Relaxed structures: USiO4

In USiO4, every Si atom was replaced by Ge or Sn. Each began in the structure of USiO4, and the atoms and the lattice relaxed within its symmetry.

USiO4 (I41/amd), spin-polarized, relaxed in PBEsol:
{"group": "I4_1/amd", "origin": 2, "cell": {"a": 6.95, "c": 6.236}, "sites": [["O", "16h", 0, 0.0693, 0.2061], ["Si", "4b", 0, 0.25, 0.375], ["U", "4a", 0, 0.25, 0.875]]}
